Ga4Al4N5P3 (Pm)

The starting structure is that of AlN (F-43m), with 3/8 of the N replaced by P and 1/2 of the Al replaced by Ga in one ordered arrangement.

Method
VASP relaxed the cell in PBE, with PBE PAW potentials (N, Al, P, Ga_d), a 520 eV cutoff, Gaussian smearing of 0.02 eV. A copy was also relaxed with the machine-learned potential SevenNet-0.

Computing times, on virtual CPUs of a shared server
Method | k-points | One run
PBE (VASP) | 5×7×2 | not given
SCAN (GPAW) | 5×7×2 | 5.5 min on 8 CPUs
SevenNet-0 | n/a | under 1 s on 1 CPU
One run is the wall time to compute the 16-atom cell from scratch, at fixed geometry with those k-points, plus any analysis of its bands, orbitals and charges, which differs between methods.

The formation energy's elemental references include orthorhombic P.

Structure
The crystal is monoclinic (Pm). Its primitive cell in extended XYZ format, in Å:
16
Lattice="4.7836 0 0.0135 0 3.4399 0 0.0381 0 13.9709" pbc="T T T"
N 3.636 0 12.016
N 3.657 0 8.54
N 1.291 1.72 6.896
N 3.699 0 5.366
N 1.173 1.72 3.848
Al 4.55 0 13.673
Al 4.483 0 10.294
Al 0.16 0 3.89
Al 2.13 1.72 2.205
P 1.185 1.72 0.045
P 1.201 1.72 10.292
P 3.625 0 1.939
Ga 2.562 1.72 12.142
Ga 2.544 1.72 8.422
Ga 0.141 0 6.976
Ga 2.536 1.72 5.333

Properties
Property | Method and value
Formation energy (eV/atom) | PBE gives −0.533, SevenNet-0 gives −0.488
Bulk modulus (GPa) | PBE gives 122, SevenNet-0 gives 102

Stability
At 0 K, PBE finds no imaginary vibration at the zone centre.